Relaxed structures from a DFT study of interstitial Ar in ZnInGaO4 (R3m)

They can include metastable forms and reference structures, such as a clean host or a free molecule. Learned potentials proposed many of the starting structures, and made any amorphous part.

A periodic cell (ArGa9In9O36Zn9, charge +1, atomic moments summing to 0.9 μB), relaxed in r2SCAN:
64
Lattice="-4.966 -8.6013 0 4.966 -8.6013 0 -1.6553 -4.7785 8.5883" pbc="T T T"
Zn -1.62 -14.307 0
Zn -4.945 -8.565 0.001
O -1.603 -12.38 0.538
O 1.633 -12.241 0.501
O -3.385 -9.673 0.514
O 3.313 -9.498 0.519
O 1.699 -6.634 0.548
O 0.055 -3.73 0.535
O 0.001 -15.247 0.55
O -0.023 -9.441 0.577
O -2.442 -7.659 1.465
O 1.705 -8.512 2.439
O -0.067 -5.721 2.42
O 0.01 -17.129 2.471
Ga 0.061 -15.214 2.517
O -1.639 -14.288 2.486
O 1.658 -14.155 2.485
Ga -1.637 -12.376 2.517
Ga 1.686 -12.316 2.509
O -3.291 -11.444 2.542
O 0.029 -11.43 2.508
O 3.349 -11.407 2.46
Ga -3.295 -9.492 2.473
Ga 0.122 -9.543 2.542
Ga 3.347 -9.483 2.496
Ga 1.644 -6.615 2.536
Ga 0.022 -3.789 2.504
Ga -1.71 -6.567 2.739
O -1.538 -8.819 2.9
O -1.652 -18.086 4.434
O -3.323 -15.197 4.47
O 0.048 -15.198 4.46
O -4.96 -12.423 4.454
O -1.629 -12.377 4.463
O 1.707 -12.388 4.479
O -3.378 -9.52 4.461
O 0.182 -9.534 4.484
O -1.658 -6.598 4.567
In -3.309 -11.412 5.434
In -1.622 -8.577 5.389
In 0.003 -17.111 5.473
In -1.639 -14.261 5.507
In 0.07 -11.437 5.47
In 3.317 -11.413 5.477
In 1.656 -14.271 5.647
In 1.711 -8.534 5.556
In 0.025 -5.67 5.615
O -5.036 -10.424 6.524
O -1.544 -10.429 6.462
O -1.636 -16.147 6.591
O -3.29 -13.263 6.631
O -0.013 -13.306 6.615
O 1.695 -10.456 6.634
O -3.275 -7.635 6.574
O 0.011 -7.628 6.565
O -1.629 -4.697 6.628
Zn -0.595 -18.68 8.337
Zn -0.961 -10.089 8.251
Zn -4.898 -16.241 8.514
Zn -3.391 -13.55 8.539
Ar -3.231 -10.738 8.495
Zn -3.27 -7.563 8.528
Zn -1.68 -16.079 8.552
Zn 0.003 -13.323 8.576

A periodic cell (ArGa9In9O36Zn9, charge +1, net moment 1 μB), relaxed in HSE06:
64
Lattice="-4.966 -8.6013 0 4.966 -8.6013 0 -1.6553 -4.7785 8.5883" pbc="T T T"
O 1.795 -12.532 0.518
O -1.609 -12.448 0.536
O -3.441 -9.572 0.524
O 3.421 -9.553 0.537
O 0.061 -3.855 0.525
O 0.054 -15.257 0.552
O -1.575 -6.755 0.567
O 1.717 -6.666 0.55
O -1.212 -9.752 1.439
O 3.398 -11.475 2.444
O 1.632 -8.659 2.438
Ga 0.054 -15.299 2.52
O -1.61 -14.347 2.502
O 1.71 -14.335 2.528
Ga 1.77 -12.45 2.519
Ga -1.572 -12.407 2.507
O 0.148 -11.554 2.531
O -3.246 -11.498 2.468
Ga -3.252 -9.582 2.486
Ga 3.356 -9.568 2.504
Ga 1.697 -6.721 2.527
Ga -1.595 -6.61 2.544
O 0.074 -5.735 2.468
Ga 0.084 -3.829 2.509
O 0.032 -17.199 2.551
Ga 0.059 -9.643 2.734
O -1.791 -8.409 2.846
O -1.649 -18.187 4.435
O -3.259 -15.325 4.459
O 0.052 -15.286 4.463
O -4.89 -12.447 4.471
O -1.597 -12.433 4.457
O 1.765 -12.399 4.462
O -3.279 -9.633 4.481
O -1.553 -6.62 4.517
O 0.03 -9.566 4.556
In 0.063 -17.239 5.431
In -1.596 -14.353 5.451
In 1.739 -14.329 5.461
In -3.25 -11.492 5.535
In 0.062 -11.475 5.5
In 3.379 -11.471 5.522
In -1.648 -8.587 5.548
In 1.697 -8.617 5.542
In 0.066 -5.733 5.568
O -1.592 -16.344 6.514
O 0.129 -13.333 6.493
O -3.211 -13.426 6.617
O -4.922 -10.526 6.586
O -1.602 -10.532 6.581
O 1.71 -10.526 6.615
O 0.054 -7.657 6.592
O -3.29 -7.633 6.558
O -1.61 -4.747 6.593
Zn -1.567 -16.971 8.336
Zn 0.699 -12.992 8.285
Ar -0.966 -14.648 8.507
Zn -3.505 -13.358 8.536
Zn -6.566 -13.322 8.535
Zn -4.842 -10.61 8.543
Zn -1.617 -10.523 8.543
Zn -3.209 -7.663 8.53
Zn -3.274 -19.097 8.582
Zn -4.934 -16.246 8.566

A periodic cell (ArGa9In9O36Zn9, charge +1, net moment 1 μB), relaxed in DD-RSH-CAM:
64
Lattice="-4.966 -8.6013 0 4.966 -8.6013 0 -1.6553 -4.7785 8.5883" pbc="T T T"
Zn 0.019 -17.156 0.001
Zn -1.617 -14.31 0.012
O -1.612 -12.379 0.546
O 1.63 -12.256 0.512
O -3.371 -9.647 0.532
O 3.316 -9.495 0.53
O 0.066 -3.735 0.538
O 0.007 -15.23 0.563
O -0.018 -9.452 0.591
O 1.697 -6.619 0.556
O -2.417 -7.641 1.489
O 1.696 -8.521 2.446
O -0.064 -5.717 2.439
O 0.012 -17.128 2.474
Ga 0.057 -15.213 2.524
O -1.643 -14.282 2.493
O 1.659 -14.156 2.501
Ga -1.635 -12.372 2.523
Ga 1.682 -12.32 2.518
O -3.291 -11.447 2.541
O 0.033 -11.428 2.513
O 3.343 -11.406 2.465
Ga -3.296 -9.493 2.484
Ga 3.346 -9.479 2.496
Ga 1.649 -6.626 2.539
Ga 0.019 -3.781 2.503
Ga 0.106 -9.542 2.555
Ga -1.707 -6.553 2.766
O -1.548 -8.81 2.885
O -1.651 -18.088 4.432
O -3.319 -15.198 4.47
O 0.044 -15.207 4.463
O -4.962 -12.419 4.452
O -1.63 -12.383 4.465
O 1.704 -12.376 4.487
O -3.376 -9.525 4.466
O 0.18 -9.538 4.488
O -1.659 -6.604 4.575
In -3.309 -11.418 5.416
In -1.62 -8.581 5.378
In 0.007 -17.118 5.462
In -1.636 -14.265 5.5
In 0.067 -11.431 5.464
In 3.316 -11.412 5.474
In 1.704 -8.543 5.537
In 1.654 -14.269 5.631
In 0.022 -5.671 5.598
O -1.545 -10.425 6.443
O -5.039 -10.425 6.502
O -1.644 -16.159 6.573
O -3.299 -13.277 6.608
O -0.006 -13.309 6.594
O 1.697 -10.453 6.629
O -3.281 -7.623 6.553
O 0.017 -7.625 6.556
O -1.63 -4.705 6.607
Zn -0.991 -10.105 8.246
Zn -0.567 -18.695 8.33
Zn -4.905 -16.21 8.522
Zn 1.693 -16.165 8.528
Zn -3.377 -13.549 8.539
Ar -3.23 -10.758 8.486
Zn -1.673 -16.087 8.557
Zn 0.005 -13.316 8.578

A periodic cell (ArGa9In9O36Zn9, charge +1, atomic moments summing to 0.9 μB), relaxed in r2SCAN:
64
Lattice="-4.966 -8.6013 0 4.966 -8.6013 0 -1.6553 -4.7785 8.5883" pbc="T T T"
Zn -1.624 -14.307 0
Zn -4.932 -8.566 0.008
O -1.611 -12.38 0.541
O 1.627 -12.243 0.503
O -3.365 -9.655 0.533
O 3.322 -9.492 0.528
O 0.064 -3.713 0.533
O -0.006 -15.251 0.557
O -0.008 -9.456 0.574
O 1.699 -6.635 0.55
O -2.334 -7.603 1.4
O 1.695 -8.509 2.438
O -0.059 -5.708 2.42
O 0.025 -17.134 2.471
Ga 0.063 -15.219 2.521
O -1.636 -14.296 2.484
O 1.655 -14.156 2.495
Ga -1.636 -12.385 2.516
Ga 1.678 -12.311 2.507
O 0.023 -11.429 2.511
O 3.347 -11.409 2.457
Ga -3.308 -9.533 2.492
Ga 0.099 -9.538 2.542
Ga 3.343 -9.481 2.499
Ga 1.644 -6.614 2.537
Ga 0.018 -3.79 2.504
O -3.297 -11.46 2.552
Ga -1.706 -6.539 2.733
O -1.586 -8.85 2.87
O -1.655 -18.084 4.429
O -3.323 -15.198 4.471
O 0.048 -15.205 4.463
O -4.967 -12.425 4.459
O -1.629 -12.382 4.462
O 1.705 -12.393 4.477
O -3.384 -9.538 4.479
O 0.169 -9.526 4.479
O -1.655 -6.611 4.558
In -3.312 -11.423 5.442
In -1.628 -8.583 5.389
In 0 -17.115 5.481
In -1.638 -14.266 5.508
In 0.073 -11.442 5.469
In 3.309 -11.419 5.476
In 1.707 -8.534 5.556
In 0.024 -5.674 5.615
In 1.656 -14.277 5.651
O -5.057 -10.429 6.527
O -1.531 -10.434 6.465
O -1.638 -16.152 6.591
O -3.288 -13.265 6.63
O -0.012 -13.311 6.619
O 1.692 -10.457 6.628
O -3.276 -7.638 6.578
O 0.007 -7.626 6.563
O -1.63 -4.706 6.631
Zn -0.617 -18.68 8.336
Zn -0.95 -10.08 8.254
Zn -4.897 -16.221 8.511
Zn 1.694 -16.159 8.534
Zn -3.364 -13.549 8.537
Ar -3.235 -10.654 8.468
Zn -1.685 -16.086 8.554
Zn 0.006 -13.325 8.584

A periodic cell (ArGa9In9O36Zn9, charge +1, net moment 1 μB), relaxed in DD-RSH-CAM:
64
Lattice="-4.966 -8.6013 0 4.966 -8.6013 0 -1.6553 -4.7785 8.5883" pbc="T T T"
Zn -1.624 -14.318 0.008
O 1.78 -12.537 0.532
O 3.436 -9.544 0.544
O 0.07 -3.851 0.54
O 0.045 -15.266 0.563
O -1.606 -12.453 0.553
O -3.404 -9.562 0.551
O -1.582 -6.735 0.573
O 1.72 -6.671 0.56
O -1.088 -9.69 1.357
O 3.391 -11.478 2.44
O 1.645 -8.66 2.449
Ga 0.048 -15.296 2.525
O -1.615 -14.344 2.508
O 1.706 -14.339 2.534
Ga 1.762 -12.455 2.524
Ga -1.577 -12.406 2.515
O -3.242 -11.48 2.469
O 0.14 -11.545 2.546
Ga -3.28 -9.565 2.51
Ga 3.355 -9.572 2.508
Ga 1.692 -6.719 2.528
O 0.064 -5.744 2.472
Ga 0.083 -3.831 2.51
O 0.02 -17.195 2.555
Ga -1.607 -6.64 2.552
Ga 0.075 -9.642 2.743
O -1.807 -8.444 2.803
O -1.649 -18.196 4.438
O -3.263 -15.326 4.456
O 0.045 -15.287 4.467
O -4.892 -12.445 4.463
O -1.601 -12.429 4.457
O 1.764 -12.402 4.461
O -3.293 -9.624 4.493
O -1.562 -6.63 4.516
O 0.025 -9.563 4.556
In 0.055 -17.239 5.439
In -1.602 -14.351 5.436
In 1.736 -14.331 5.458
In -3.256 -11.487 5.529
In 0.059 -11.472 5.499
In 3.374 -11.474 5.521
In -1.653 -8.587 5.546
In 1.693 -8.62 5.536
In 0.059 -5.735 5.55
O -1.603 -16.354 6.5
O 0.133 -13.325 6.481
O -3.219 -13.422 6.592
O -4.931 -10.531 6.585
O -1.607 -10.53 6.575
O 1.704 -10.526 6.612
O 0.052 -7.653 6.585
O -3.291 -7.634 6.558
O -1.609 -4.749 6.588
Zn -1.577 -16.969 8.33
Zn 0.692 -12.999 8.287
Ar -0.899 -14.699 8.468
Zn -6.544 -13.339 8.543
Zn -3.493 -13.33 8.519
Zn -3.21 -7.667 8.547
Zn -4.926 -16.236 8.577
Zn -4.853 -10.608 8.555
Zn -1.616 -10.52 8.555
